Relaxed structures: Ti

The crystal structure of Ti was changed from hcp to fcc, P6/mmm or bcc. The composition was held, and the atoms and the lattice relaxed within each structure's symmetry.

Ti (Im-3m), unstable to distortion according to a learned potential, relaxed in rev-vdW-DF2 (CP2K):
{"group": "Im-3m", "cell": {"a": 3.231}, "sites": [["Ti", "2a", 0, 0, 0]]}
